TiMoSe3Te (P3m1)

TiMoSe3Te was derived from WMoSe3Te (P3m1; itself made from MoSe2 by substitution) by replacing W by Ti.

VASP relaxed the cell in PBE+D3(BJ), with PBE PAW potentials (Ti_sv, Se, Mo_sv, Te), a 450 eV cutoff, Gaussian smearing of 0.1 eV.

Computing times, on virtual CPUs of a shared server
Method | k-points | One run
PBE+D3(BJ) (VASP) | 13×13×3 | 2.3 min on 1 CPU
r2SCAN+rVV10 (VASP) | 13×13×3 | 8.7 min on 1 CPU
One run is the wall time to compute the 6-atom cell from scratch, at fixed geometry with those k-points, plus any analysis of its bands, orbitals and charges, which differs between methods.

The density of states is a broadened average over interpolated bands, and can be 20% or more from the value at the Fermi level itself.

data_TiMoSe3Te
_symmetry_space_group_name_H-M 'P3m1'
_symmetry_Int_Tables_number 156
_cell_length_a 3.418
_cell_length_b 3.418
_cell_length_c 12.638
_cell_angle_alpha 90
_cell_angle_beta 90
_cell_angle_gamma 120
loop_
_atom_site_label
_atom_site_fract_x
_atom_site_fract_y
_atom_site_fract_z
Se1 0.3333 0.6667 0.8876
Se2 0.6667 0.3333 0.374
Se3 0.6667 0.3333 0.118
Mo1 0.6667 0.3333 0.7613
Te1 0.3333 0.6667 0.6133
Ti1 0.3333 0.6667 0.2457

Formation energy (eV/atom): PBE+D3(BJ) gives −0.725
Volume per atom (Å³): PBE+D3(BJ) gives 21.32
Density of states at E_F (states/eV per atom): PBE+D3(BJ) gives 0.31

It has no band gap in PBE+D3(BJ).